Relaxed structures from a DFT study of Re on Al's site in AlN (P63mc)

They can include metastable forms and reference structures, such as a clean host or a free molecule. Learned potentials proposed many of the starting structures, and made any amorphous part.

A periodic cell (Al31N32Re, charge +4), relaxed in r2SCAN:
64
Lattice="7.7677 2.6908 -4.9791 -1.5535 8.0724 -4.9791 7.7677 2.6908 4.9791" pbc="T T T"
N 7.765 9.869 -8.054
N 4.661 9.869 -8.05
Al 6.215 8.97 -7.45
N 4.662 6.277 -5.569
N 3.113 8.963 -5.565
N 6.222 8.971 -5.559
N 9.308 8.974 -5.568
N 10.863 11.668 -5.568
N 7.772 6.242 -5.545
Re 7.768 4.484 -5.02
Al 3.1 7.18 -4.964
Al 4.667 9.857 -4.975
Al 7.766 9.854 -4.964
Al 10.866 9.871 -4.972
Al 4.559 4.54 -4.938
Al 6.116 7.235 -4.938
Al 9.416 7.243 -4.937
Al 12.416 12.44 -4.937
N 7.764 4.485 -3.188
N 1.554 4.488 -3.07
N 4.66 4.487 -3.072
N 10.87 4.485 -3.075
N 3.109 7.174 -3.073
N 6.211 7.173 -3.072
N 9.319 7.172 -3.071
N 12.416 7.176 -3.064
N 4.657 9.864 -3.069
N 7.765 9.861 -3.058
N 10.873 9.867 -3.08
N 13.975 9.875 -3.065
Al 3.097 3.587 -2.483
Al 1.57 6.278 -2.484
Al 4.648 6.285 -2.466
Al 10.874 6.276 -2.471
Al 3.115 8.955 -2.484
Al 6.209 8.978 -2.483
Al 9.335 8.984 -2.483
Al 12.417 8.975 -2.492
Al 10.869 11.64 -2.483
Al 6.109 3.531 -2.429
Al 9.424 3.527 -2.427
Al 7.764 6.397 -2.43
N 1.521 0.915 -0.568
N 3.108 3.59 -0.586
N 6.218 3.591 -0.569
N 9.316 3.59 -0.566
N 4.65 6.284 -0.578
N 7.766 6.272 -0.569
N 10.877 6.27 -0.58
N 14.014 6.293 -0.57
N 6.212 8.966 -0.585
N 9.33 8.967 -0.587
Al 3.215 1.845 0.04
Al 4.658 4.509 0.008
Al 7.768 4.483 0.006
Al 10.884 4.491 0.015
Al 6.19 7.165 0.007
Al 9.333 7.174 0.003
Al 7.777 9.745 0.04
N 7.763 4.486 1.941
N 10.878 4.488 1.921
Al 6.188 3.577 2.363
Al 9.34 3.576 2.363
Al 7.763 6.305 2.357

A periodic cell (Al31N32Re, charge +2, atomic moments summing to 1.8 μB), relaxed in r2SCAN:
64
Lattice="7.7677 2.6908 -4.9791 -1.5535 8.0724 -4.9791 7.7677 2.6908 4.9791" pbc="T T T"
N 4.659 9.867 -8.045
N 7.768 9.865 -8.047
Al 3.106 8.96 -7.46
Al 6.213 8.97 -7.457
N 4.666 6.275 -5.561
N 7.769 6.35 -5.578
N 3.116 8.964 -5.564
N 6.215 8.977 -5.564
N 9.32 8.979 -5.565
N 10.865 11.656 -5.565
Re 7.761 4.486 -5.076
Al 3.105 7.176 -4.97
Al 4.665 9.863 -4.978
Al 7.767 9.862 -4.976
Al 10.872 9.868 -4.967
Al 4.588 4.51 -4.943
Al 6.155 7.224 -4.944
Al 9.377 7.228 -4.943
Al 12.411 12.482 -4.944
N 1.559 4.491 -3.077
N 4.656 4.486 -3.064
N 7.764 4.486 -3.093
N 10.875 4.484 -3.067
N 3.109 7.174 -3.076
N 6.211 7.178 -3.065
N 9.319 7.175 -3.066
N 12.417 7.178 -3.077
N 4.658 9.858 -3.078
N 7.768 9.856 -3.077
N 10.874 9.866 -3.071
N 13.973 9.874 -3.078
Al 3.102 3.585 -2.48
Al 6.171 3.566 -2.46
Al 9.361 3.564 -2.46
Al 1.565 6.282 -2.482
Al 4.653 6.283 -2.473
Al 7.764 6.324 -2.46
Al 10.873 6.278 -2.477
Al 3.11 8.957 -2.482
Al 6.213 8.975 -2.481
Al 9.328 8.973 -2.481
Al 12.423 8.972 -2.487
N 1.612 0.863 -0.6
N 3.103 3.585 -0.579
N 6.218 3.593 -0.57
N 9.309 3.594 -0.571
N 13.918 6.241 -0.599
N 4.653 6.282 -0.582
N 7.764 6.271 -0.57
N 10.868 6.272 -0.584
N 6.214 8.973 -0.58
N 9.329 8.963 -0.585
Al 3.178 1.817 0.034
Al 4.657 4.5 0.002
Al 7.764 4.486 0.029
Al 10.876 4.486 0.004
Al 6.199 7.17 0.002
Al 9.325 7.173 0.002
Al 7.782 9.792 0.034
N 10.882 4.489 1.904
N 7.766 4.486 1.986
Al 6.174 3.566 2.423
Al 9.359 3.564 2.421
Al 7.766 6.324 2.423

A periodic cell (Al31N32Re), relaxed in r2SCAN:
64
Lattice="7.7677 2.6908 -4.9791 -1.5535 8.0724 -4.9791 7.7677 2.6908 4.9791" pbc="T T T"
N 7.762 9.849 -8.031
N 4.648 9.853 -8.035
Al 3.096 8.965 -7.451
Al 6.202 8.962 -7.453
N 4.66 6.267 -5.552
N 7.756 6.481 -5.592
N 3.123 8.961 -5.557
N 6.198 8.984 -5.563
N 9.326 8.983 -5.559
N 10.856 11.632 -5.559
Re 7.757 4.479 -5.373
Al 3.098 7.169 -4.971
Al 4.659 9.874 -4.98
Al 7.759 9.863 -4.985
Al 10.867 9.859 -4.956
Al 4.591 4.482 -4.934
Al 0.016 7.12 -4.934
Al 6.172 7.22 -4.933
Al 9.341 7.215 -4.935
Al 12.394 12.504 -4.936
N 1.55 4.482 -3.086
N 4.635 4.483 -3.051
N 7.756 4.48 -3.127
N 10.878 4.482 -3.052
N 3.097 7.169 -3.075
N 9.317 7.177 -3.055
N 12.406 7.178 -3.09
N 7.76 9.85 -3.09
N 4.651 9.854 -3.085
N 10.865 9.862 -3.058
N 13.959 9.868 -3.09
N 6.193 7.181 -3.05
Al -0.014 3.632 -2.491
Al 3.086 3.573 -2.475
Al 6.215 3.591 -2.51
Al 9.299 3.59 -2.508
Al 1.554 6.27 -2.475
Al 4.646 6.275 -2.473
Al 7.756 6.259 -2.51
Al 10.865 6.276 -2.473
Al 3.105 8.955 -2.475
Al 6.207 8.978 -2.476
Al 9.311 8.966 -2.472
Al 12.423 8.961 -2.479
N 1.725 0.787 -0.616
N 3.089 3.576 -0.573
N 6.206 3.594 -0.586
N 9.301 3.588 -0.586
N 13.791 6.172 -0.613
N 4.644 6.278 -0.582
N 7.748 6.264 -0.586
N 10.843 6.268 -0.583
N 9.326 8.943 -0.578
N 6.206 8.975 -0.574
Al 3.154 1.791 0.045
Al 4.649 4.487 -0.005
Al 7.755 4.48 0.028
Al 10.864 4.477 -0.006
Al 6.197 7.169 -0.006
Al 9.303 7.157 -0.001
N 10.875 4.483 1.889
N 7.757 4.481 1.983
Al 6.161 3.562 2.487
Al 9.354 3.557 2.484

A periodic cell (Al31N32Re, atomic moments summing to 1.7 μB), relaxed in r2SCAN:
64
Lattice="7.7677 2.6908 -4.9791 -1.5535 8.0724 -4.9791 7.7677 2.6908 4.9791" pbc="T T T"
N 7.764 9.849 -8.033
N 4.651 9.868 -8.049
Al 3.109 8.969 -7.458
Al 6.196 8.968 -7.456
N 4.625 6.288 -5.562
N 7.684 6.444 -5.586
N 3.139 8.974 -5.562
N 6.191 8.99 -5.565
N 9.321 8.968 -5.562
N 10.866 11.644 -5.562
Re 7.921 4.385 -5.255
Al 3.08 7.18 -4.976
Al 9.297 7.176 -4.957
Al 7.759 9.847 -4.991
Al 4.663 9.885 -4.974
Al 10.859 9.863 -4.962
Al 12.406 12.561 -4.957
Al 4.585 4.509 -4.945
Al 6.145 7.212 -4.945
N 1.539 4.477 -3.076
N 4.632 4.49 -3.054
N 7.771 4.472 -3.08
N 10.879 4.48 -3.054
N 3.09 7.174 -3.077
N 6.184 7.181 -3.054
N 9.305 7.166 -3.07
N 12.399 7.183 -3.094
N 7.763 9.835 -3.097
N 4.651 9.866 -3.076
N 10.855 9.867 -3.064
N 13.95 9.871 -3.094
Al -0.028 3.634 -2.479
Al 3.088 3.578 -2.479
Al 6.206 3.592 -2.505
Al 9.315 3.581 -2.481
Al 1.553 6.268 -2.474
Al 4.638 6.28 -2.476
Al 7.75 6.267 -2.505
Al 10.857 6.278 -2.477
Al 3.107 8.958 -2.473
Al 6.204 8.974 -2.479
Al 9.312 8.951 -2.48
Al 12.409 8.968 -2.481
N 1.81 0.738 -0.65
N 3.086 3.581 -0.582
N 6.203 3.605 -0.578
N 9.306 3.586 -0.564
N 4.635 6.282 -0.585
N 7.738 6.263 -0.578
N 10.835 6.272 -0.586
N 13.787 6.251 -0.607
N 9.322 8.924 -0.583
N 6.199 8.974 -0.582
Al 3.178 1.808 0.041
Al 4.638 4.496 -0.007
Al 7.755 4.481 0.034
Al 10.878 4.486 -0.012
Al 9.296 7.148 0.005
Al 6.183 7.172 -0.007
Al 7.781 9.782 0.041
N 10.89 4.488 1.881
N 7.768 4.474 2.015
Al 9.386 3.54 2.428
Al 6.152 3.573 2.5

A periodic cell (Al31N32Re, charge -2), relaxed in r2SCAN:
64
Lattice="7.7677 2.6908 -4.9791 -1.5535 8.0724 -4.9791 7.7677 2.6908 4.9791" pbc="T T T"
N 7.783 9.782 -7.951
N 4.646 9.868 -8.01
Al 3.082 8.991 -7.428
Al 6.19 8.96 -7.419
N 7.684 6.38 -5.56
N 4.603 6.311 -5.531
N 9.35 8.933 -5.52
N 3.106 9.003 -5.515
N 6.176 8.981 -5.541
N 10.92 11.653 -5.52
Re 8.257 4.203 -5.092
Al 7.773 9.839 -5.032
Al 4.632 4.515 -4.943
Al -0.062 7.131 -4.87
Al 9.279 7.077 -4.931
Al 3.058 7.203 -4.942
Al 6.173 7.184 -4.944
Al 4.653 9.891 -4.942
Al 10.87 9.868 -4.932
Al 12.494 12.642 -4.93
N 6.178 7.199 -3.05
N 12.411 7.207 -3.057
N 7.754 9.831 -3.139
N 13.945 9.865 -3.057
N 1.537 4.462 -3.047
N 4.621 4.503 -3.05
N 10.954 4.513 -2.973
N 3.095 7.182 -3.038
N 9.312 7.186 -3.032
N 4.672 9.891 -3.047
N 10.847 9.882 -3.028
N 7.678 4.535 -2.915
Al 9.275 3.613 -2.657
Al 3.094 3.583 -2.471
Al 6.184 3.602 -2.477
Al 4.65 6.284 -2.456
Al 7.739 6.296 -2.478
Al 6.211 8.982 -2.471
Al -0.031 3.575 -2.438
Al 1.569 6.242 -2.421
Al 10.87 6.303 -2.44
Al 3.146 8.974 -2.421
Al 9.289 8.979 -2.449
Al 12.401 8.984 -2.443
N 1.91 0.691 -0.887
N 3.139 3.623 -0.582
N 6.18 3.592 -0.566
N 9.337 3.578 -0.606
N 4.65 6.284 -0.56
N 7.747 6.304 -0.567
N 10.845 6.305 -0.561
N 13.851 6.299 -0.581
N 6.199 8.921 -0.582
N 9.291 8.952 -0.536
Al 7.762 4.487 -0.078
Al 10.901 4.493 -0.053
Al 4.658 4.505 0.03
Al 6.194 7.166 0.03
Al 9.295 7.169 0.037
Al 3.115 1.867 0.108
N 7.743 4.499 1.836
N 10.898 4.513 1.841
Al 9.331 3.581 2.271
Al 6.21 3.62 2.541

A periodic cell (Al31N32Re, charge -2, atomic moments summing to 1.7 μB), relaxed in r2SCAN:
64
Lattice="7.7677 2.6908 -4.9791 -1.5535 8.0724 -4.9791 7.7677 2.6908 4.9791" pbc="T T T"
N 7.785 9.816 -7.993
N 4.644 9.871 -8.02
Al 3.081 8.987 -7.424
Al 6.2 8.978 -7.437
N 7.686 6.397 -5.599
N 6.18 8.988 -5.555
N 4.611 6.306 -5.54
N 9.345 8.921 -5.531
N 3.093 9.004 -5.518
N 10.91 11.629 -5.524
Al 4.629 4.503 -4.963
Al 3.063 7.205 -4.951
Al 6.176 7.189 -4.962
Al 7.779 9.834 -5.023
Re 8.188 4.322 -4.886
Al 9.292 7.048 -4.937
Al -0.033 7.157 -4.929
Al 4.643 9.88 -4.949
Al 10.866 9.852 -4.942
Al 12.458 12.62 -4.949
N 1.539 4.469 -3.056
N 4.63 4.498 -3.066
N 6.193 7.194 -3.061
N 12.412 7.215 -3.072
N 7.766 9.828 -3.135
N 4.682 9.879 -3.061
N 13.945 9.88 -3.072
N 10.983 4.514 -2.964
N 3.102 7.177 -3.048
N 9.319 7.183 -3.03
N 10.853 9.88 -3.038
N 7.681 4.529 -2.845
Al 9.322 3.633 -2.596
Al -0.035 3.59 -2.471
Al 3.097 3.585 -2.481
Al 6.166 3.591 -2.455
Al 4.656 6.28 -2.471
Al 7.75 6.311 -2.452
Al 6.219 8.982 -2.482
Al 9.303 8.973 -2.456
Al 12.407 8.988 -2.453
Al 1.565 6.251 -2.436
Al 10.882 6.298 -2.442
Al 3.158 8.968 -2.428
N 1.847 0.69 -0.831
N 3.152 3.622 -0.604
N 6.187 3.59 -0.553
N 9.345 3.572 -0.592
N 4.657 6.285 -0.574
N 10.834 6.295 -0.561
N 13.801 6.25 -0.624
N 6.203 8.947 -0.589
N 9.311 8.941 -0.551
N 7.744 6.304 -0.549
Al 7.771 4.48 -0.052
Al 4.656 4.503 0.021
Al 10.904 4.486 -0.042
Al 6.191 7.183 0.021
Al 9.3 7.171 0.034
Al 3.035 1.854 0.094
N 10.894 4.507 1.85
N 7.76 4.488 1.875
Al 9.347 3.563 2.337
Al 6.195 3.607 2.523

A periodic cell (Al31N32Re, charge -4, atomic moments summing to 1.5 μB), relaxed in r2SCAN:
64
Lattice="7.7677 2.6908 -4.9791 -1.5535 8.0724 -4.9791 7.7677 2.6908 4.9791" pbc="T T T"
N 4.66 9.822 -8.047
N 7.767 9.818 -8.046
Al 6.219 8.935 -7.443
Al 3.089 8.97 -7.435
N 6.195 9.032 -5.557
N 4.618 6.303 -5.54
N 7.719 6.598 -5.527
N 3.168 8.978 -5.542
N 9.363 8.974 -5.548
N 10.891 11.622 -5.548
Re 7.858 4.43 -5.433
Al 3.067 7.198 -4.958
Al 9.327 7.167 -4.956
Al 4.671 9.925 -4.951
Al 7.788 9.872 -4.972
Al 12.439 12.557 -4.956
Al 4.578 4.501 -4.949
Al 6.159 7.239 -4.949
Al 10.884 9.861 -4.945
N 1.53 4.464 -3.064
N 4.596 4.511 -3.062
N 10.917 4.51 -3.066
N 3.082 7.19 -3.055
N 6.159 7.218 -3.062
N 9.359 7.199 -3.068
N 12.452 7.183 -3.064
N 13.987 9.842 -3.063
N 4.667 9.897 -3.065
N 7.775 9.861 -3.088
N 10.883 9.861 -3.044
N 7.761 4.489 -2.708
Al 6.174 3.573 -2.56
Al 9.35 3.571 -2.558
Al 7.76 6.321 -2.56
Al 3.055 3.558 -2.463
Al 1.539 6.237 -2.458
Al 4.642 6.29 -2.465
Al 10.907 6.292 -2.463
Al 3.135 9.002 -2.458
Al 6.214 9.029 -2.463
Al 9.312 8.985 -2.456
Al 12.461 8.95 -2.459
N 9.432 3.524 -0.68
N 6.112 3.553 -0.681
N 7.746 6.384 -0.681
N 1.919 0.687 -0.608
N 3.133 3.613 -0.57
N 4.661 6.278 -0.571
N 10.81 6.264 -0.577
N 6.205 8.934 -0.571
N 9.343 8.913 -0.562
N 13.679 6.161 -0.55
Al 7.772 4.482 -0.411
Al 3.149 1.818 0.02
Al 4.686 4.484 0.029
Al 10.88 4.465 0.008
Al 9.275 7.137 0.029
Al 6.228 7.154 0.029
Al 7.767 9.819 0.019
N 7.772 4.482 1.395
N 10.883 4.481 1.892
Al 9.153 3.684 2.515
Al 6.423 3.699 2.556
Al 7.775 6.04 2.557

A periodic cell (Al31N32Re, charge -3, atomic moments summing to 0.8 μB), relaxed in r2SCAN:
64
Lattice="7.7677 2.6908 -4.9791 -1.5535 8.0724 -4.9791 7.7677 2.6908 4.9791" pbc="T T T"
N 4.643 9.863 -7.998
N 7.795 9.76 -7.931
Al 3.074 8.992 -7.415
Al 6.196 8.962 -7.418
N 7.676 6.438 -5.601
N 4.596 6.315 -5.533
N 9.367 8.921 -5.514
N 3.097 9.009 -5.506
N 6.167 8.991 -5.541
N 10.94 11.646 -5.515
Re 8.224 4.213 -4.989
Al 4.622 4.513 -4.954
Al 6.171 7.193 -4.956
Al 7.783 9.83 -5.045
Al 9.282 7.025 -4.926
Al -0.106 7.218 -4.877
Al 3.042 7.212 -4.942
Al 4.639 9.888 -4.942
Al 10.876 9.866 -4.931
Al 12.544 12.667 -4.924
N 7.757 9.824 -3.157
N 1.547 4.456 -3.054
N 4.629 4.5 -3.06
N 6.185 7.194 -3.061
N 12.404 7.214 -3.067
N 4.682 9.886 -3.053
N 13.936 9.867 -3.067
N 10.978 4.512 -2.953
N 3.104 7.177 -3.036
N 9.314 7.192 -3.021
N 10.845 9.883 -3.024
N 7.673 4.538 -2.854
Al 9.286 3.606 -2.68
Al -0.03 3.586 -2.451
Al 3.101 3.576 -2.48
Al 6.183 3.592 -2.465
Al 4.658 6.279 -2.462
Al 7.747 6.301 -2.466
Al 6.221 8.979 -2.48
Al 1.577 6.231 -2.414
Al 10.87 6.296 -2.44
Al 3.16 8.972 -2.414
Al 9.284 8.986 -2.436
Al 12.397 8.986 -2.445
N 1.923 0.684 -0.913
N 3.157 3.624 -0.604
N 6.182 3.592 -0.554
N 9.347 3.572 -0.602
N 4.658 6.279 -0.566
N 7.748 6.302 -0.555
N 10.831 6.307 -0.562
N 13.797 6.281 -0.619
N 6.207 8.904 -0.604
N 9.281 8.957 -0.527
Al 7.774 4.48 -0.077
Al 10.914 4.488 -0.067
Al 4.654 4.501 0.024
Al 6.197 7.17 0.024
Al 9.291 7.183 0.036
Al 3.019 1.862 0.101
N 10.906 4.514 1.821
N 7.751 4.494 1.852
Al 9.349 3.571 2.288
Al 6.2 3.615 2.529

A periodic cell (Al31N32Re, charge -3, atomic moments summing to 2.4 μB), relaxed in r2SCAN:
64
Lattice="7.7677 2.6908 -4.9791 -1.5535 8.0724 -4.9791 7.7677 2.6908 4.9791" pbc="T T T"
N 4.635 9.824 -7.986
N 7.816 9.742 -7.934
Al 6.213 8.94 -7.422
Al 3.076 8.961 -7.433
N 7.754 6.443 -5.689
N 4.626 6.298 -5.547
N 9.381 8.945 -5.524
N 3.087 8.972 -5.535
N 6.189 8.971 -5.54
N 10.94 11.658 -5.529
Al 4.674 4.493 -4.98
Al 6.23 7.144 -4.981
Al 9.285 7.115 -4.956
Al 4.638 9.849 -4.959
Al 7.791 9.829 -5.013
Al 3.064 7.189 -4.949
Al -0.144 7.348 -4.868
Al 10.894 9.878 -4.947
Al 12.545 12.676 -4.922
Re 7.908 4.29 -4.587
N 1.582 4.461 -3.082
N 4.64 4.478 -3.065
N 6.208 7.189 -3.072
N 12.393 7.2 -3.091
N 7.762 9.843 -3.129
N 4.676 9.858 -3.085
N 13.938 9.859 -3.084
N 10.938 4.483 -3.025
N 3.122 7.171 -3.046
N 9.321 7.203 -3.04
N 10.856 9.866 -3.046
Al 9.317 3.539 -2.55
Al 3.1 3.563 -2.482
N 7.709 4.529 -2.509
Al 4.678 6.27 -2.479
Al 10.87 6.28 -2.466
Al 6.221 8.984 -2.484
Al 12.409 8.97 -2.464
Al 6.17 3.552 -2.439
Al 1.595 6.219 -2.431
Al 7.762 6.338 -2.433
Al 3.153 8.972 -2.435
Al 9.291 8.998 -2.436
N 1.719 0.863 -0.843
N 13.818 6.244 -0.725
N 9.394 3.546 -0.576
N 3.105 3.589 -0.586
N 4.669 6.274 -0.584
N 10.848 6.302 -0.582
N 6.215 8.951 -0.605
N 6.138 3.549 -0.532
N 7.764 6.364 -0.531
N 9.278 9.01 -0.541
Al 7.771 4.487 -0.201
Al 3.039 1.797 0.032
Al 4.631 4.485 0.014
Al 10.922 4.489 -0.035
Al 6.204 7.203 0.017
Al 9.312 7.223 0.023
N 7.751 4.492 1.766
N 10.907 4.5 1.843
Al 9.312 3.603 2.341
Al 6.216 3.608 2.435
Al 7.76 6.261 2.453

A periodic cell (Al31N32Re, charge -1, atomic moments summing to 0.8 μB), relaxed in r2SCAN:
64
Lattice="7.7677 2.6908 -4.9791 -1.5535 8.0724 -4.9791 7.7677 2.6908 4.9791" pbc="T T T"
N 7.762 9.841 -8.027
N 4.651 9.854 -8.039
Al 3.1 8.97 -7.448
Al 6.199 8.96 -7.447
N 4.633 6.284 -5.554
N 7.719 6.544 -5.584
N 3.146 8.973 -5.555
N 6.188 9.002 -5.559
N 9.331 8.984 -5.558
N 10.857 11.627 -5.558
Re 7.836 4.434 -5.419
Al 3.081 7.179 -4.973
Al 4.663 9.893 -4.972
Al 7.76 9.858 -4.988
Al 10.864 9.861 -4.953
Al 4.587 4.496 -4.941
Al 0.019 7.11 -4.935
Al 6.159 7.217 -4.94
Al 9.318 7.198 -4.946
Al 12.397 12.532 -4.946
N 1.539 4.475 -3.078
N 7.77 4.473 -3.124
N 3.09 7.174 -3.075
N 9.318 7.173 -3.061
N 12.408 7.183 -3.09
N 7.761 9.843 -3.096
N 4.652 9.867 -3.078
N 10.86 9.864 -3.054
N 13.955 9.864 -3.089
N 4.627 4.491 -3.049
N 10.884 4.485 -3.048
N 6.182 7.185 -3.048
Al 3.081 3.571 -2.474
Al 6.22 3.599 -2.529
Al 9.301 3.588 -2.513
Al 1.55 6.264 -2.47
Al 4.64 6.279 -2.473
Al 7.752 6.252 -2.529
Al 10.866 6.279 -2.468
Al 3.109 8.962 -2.47
Al 6.206 8.984 -2.473
Al 9.307 8.958 -2.47
Al 12.42 8.963 -2.473
Al -0.024 3.613 -2.449
N 1.843 0.719 -0.631
N 3.094 3.581 -0.573
N 6.204 3.605 -0.596
N 9.307 3.585 -0.589
N 13.717 6.171 -0.605
N 4.639 6.28 -0.581
N 7.738 6.263 -0.596
N 10.824 6.268 -0.58
N 9.327 8.917 -0.576
N 6.202 8.967 -0.573
Al 3.164 1.792 0.045
Al 4.649 4.49 -0.003
Al 7.758 4.479 0.024
Al 10.869 4.479 -0.009
Al 9.29 7.143 0.007
Al 6.193 7.167 -0.003
N 10.883 4.485 1.883
N 7.768 4.474 1.957
Al 6.171 3.579 2.53
Al 9.365 3.552 2.498

A periodic cell (Al31N32Re, charge -1, atomic moments summing to 2.4 μB), relaxed in r2SCAN:
64
Lattice="7.7677 2.6908 -4.9791 -1.5535 8.0724 -4.9791 7.7677 2.6908 4.9791" pbc="T T T"
N 7.767 9.845 -8.03
N 4.649 9.865 -8.048
Al 3.106 8.972 -7.454
Al 6.197 8.97 -7.457
N 4.619 6.292 -5.56
N 7.685 6.506 -5.606
N 3.139 8.982 -5.558
N 6.184 9.004 -5.568
N 9.333 8.963 -5.56
N 10.878 11.639 -5.56
Re 7.931 4.365 -5.178
Al 4.578 4.505 -4.954
Al 9.291 7.142 -4.966
Al 3.067 7.188 -4.978
Al 6.151 7.218 -4.956
Al 7.766 9.84 -4.995
Al 4.657 9.887 -4.972
Al 10.86 9.865 -4.964
Al 12.436 12.585 -4.966
N 1.541 4.474 -3.08
N 4.634 4.491 -3.06
N 10.883 4.48 -3.051
N 3.09 7.174 -3.077
N 6.185 7.178 -3.061
N 9.306 7.17 -3.069
N 12.398 7.186 -3.093
N 7.762 9.832 -3.106
N 4.654 9.865 -3.079
N 10.854 9.867 -3.061
N 13.948 9.869 -3.093
N 7.761 4.476 -3.016
Al -0.024 3.626 -2.464
Al 3.089 3.578 -2.483
Al 6.205 3.587 -2.498
Al 9.313 3.581 -2.482
Al 1.553 6.263 -2.472
Al 4.64 6.278 -2.479
Al 7.753 6.269 -2.5
Al 10.854 6.277 -2.477
Al 3.111 8.96 -2.471
Al 6.205 8.971 -2.484
Al 9.308 8.952 -2.475
Al 12.409 8.969 -2.478
N 1.875 0.707 -0.688
N 3.112 3.598 -0.595
N 6.201 3.604 -0.573
N 9.314 3.581 -0.563
N 13.728 6.224 -0.628
N 4.638 6.28 -0.586
N 7.737 6.264 -0.574
N 10.818 6.272 -0.588
N 6.198 8.942 -0.596
N 9.314 8.923 -0.579
Al 3.138 1.819 0.027
Al 4.644 4.498 -0.004
Al 7.759 4.478 0.032
Al 10.887 4.484 -0.016
Al 6.185 7.166 -0.004
Al 9.289 7.154 0.006
Al 7.748 9.818 0.026
N 10.893 4.491 1.873
N 7.768 4.473 2
Al 9.384 3.541 2.447
Al 6.159 3.572 2.512

A periodic cell (Al31N32Re, charge -1, atomic moments summing to 4 μB), relaxed in r2SCAN:
64
Lattice="7.7677 2.6908 -4.9791 -1.5535 8.0724 -4.9791 7.7677 2.6908 4.9791" pbc="T T T"
N 4.642 9.862 -8.048
N 7.77 9.854 -8.044
Al 6.202 8.968 -7.463
N 7.75 6.454 -5.681
N 4.636 6.282 -5.571
N 3.108 8.965 -5.566
N 6.194 8.978 -5.572
N 9.333 8.964 -5.568
N 10.876 11.636 -5.568
Al 3.085 7.176 -4.98
Al 6.199 7.169 -4.98
Al 9.306 7.157 -4.976
Al 7.767 9.836 -4.984
Al 4.646 9.854 -4.976
Al 10.866 9.86 -4.975
Al 12.427 12.563 -4.976
Re 7.773 4.469 -4.799
N 1.559 4.484 -3.094
N 4.643 4.476 -3.072
N 10.878 4.472 -3.065
N 3.102 7.168 -3.08
N 6.203 7.178 -3.072
N 9.306 7.177 -3.069
N 12.394 7.186 -3.095
N 4.655 9.845 -3.094
N 7.757 9.838 -3.1
N 10.858 9.865 -3.076
N 13.945 9.874 -3.095
N 7.755 4.482 -2.716
Al 3.091 3.579 -2.491
Al 1.555 6.262 -2.482
Al 4.656 6.27 -2.493
Al 10.861 6.273 -2.484
Al 3.113 8.96 -2.483
Al 6.205 8.971 -2.491
Al 9.309 8.968 -2.483
Al 12.41 8.968 -2.487
Al 10.858 11.655 -2.482
Al 6.172 3.567 -2.438
Al 9.344 3.564 -2.437
Al 7.755 6.31 -2.437
N 1.711 0.795 -0.716
N 13.811 6.19 -0.703
N 3.098 3.583 -0.596
N 4.65 6.273 -0.597
N 10.847 6.275 -0.593
N 6.203 8.962 -0.596
N 9.315 8.954 -0.588
N 6.171 3.571 -0.545
N 9.347 3.562 -0.545
N 7.751 6.308 -0.545
Al 3.091 1.791 0.003
Al 4.631 4.486 0.001
Al 7.759 4.479 -0.05
Al 10.891 4.485 -0.005
Al 6.189 7.183 0.002
Al 9.315 7.178 0.003
Al 12.417 7.176 -0.001
Al 7.752 9.864 0.003
N 7.755 4.481 1.862
N 10.884 4.492 1.879
Al 6.191 3.58 2.436
Al 9.323 3.575 2.424
Al 7.753 6.286 2.436

A periodic cell (Al31N32Re, charge +1, atomic moments summing to 0.9 μB), relaxed in r2SCAN:
64
Lattice="7.7677 2.6908 -4.9791 -1.5535 8.0724 -4.9791 7.7677 2.6908 4.9791" pbc="T T T"
N 4.657 9.867 -8.042
N 7.772 9.861 -8.037
Al 3.109 8.966 -7.456
Al 6.211 8.973 -7.455
N 4.662 6.279 -5.555
N 7.758 6.404 -5.583
N 3.127 8.97 -5.56
N 6.213 8.978 -5.562
N 9.325 8.979 -5.562
N 10.865 11.647 -5.561
Re 7.787 4.423 -5.232
Al 3.106 7.179 -4.968
Al 4.671 9.871 -4.978
Al 7.767 9.861 -4.981
Al 10.87 9.865 -4.96
Al 4.589 4.508 -4.932
Al 0.025 7.11 -4.936
Al 6.178 7.214 -4.936
Al 9.345 7.213 -4.941
Al 12.402 12.507 -4.941
N 1.558 4.489 -3.081
N 4.651 4.488 -3.051
N 7.766 4.483 -3.111
N 10.88 4.485 -3.054
N 3.108 7.175 -3.074
N 6.206 7.184 -3.052
N 9.32 7.178 -3.06
N 12.409 7.183 -3.087
N 4.658 9.858 -3.08
N 7.769 9.852 -3.081
N 10.873 9.868 -3.063
N 13.969 9.878 -3.086
Al -0.006 3.645 -2.508
Al 3.099 3.585 -2.475
Al 6.21 3.585 -2.484
Al 9.323 3.583 -2.478
Al 1.566 6.278 -2.477
Al 4.655 6.283 -2.471
Al 7.765 6.284 -2.493
Al 10.869 6.281 -2.475
Al 3.11 8.957 -2.476
Al 6.214 8.977 -2.476
Al 9.326 8.968 -2.477
Al 12.428 8.971 -2.481
N 1.695 0.833 -0.611
N 3.098 3.585 -0.575
N 6.217 3.599 -0.571
N 9.309 3.595 -0.568
N 13.844 6.227 -0.61
N 4.652 6.287 -0.58
N 7.757 6.27 -0.576
N 10.86 6.277 -0.582
N 6.213 8.988 -0.574
N 9.332 8.955 -0.581
Al 3.185 1.817 0.047
Al 4.654 4.5 -0.004
Al 7.763 4.488 0.037
Al 10.877 4.488 -0.002
Al 6.202 7.177 -0.002
Al 9.315 7.166 0.001
N 10.888 4.491 1.896
N 7.766 4.483 2.021
Al 9.375 3.557 2.438
Al 6.157 3.561 2.452
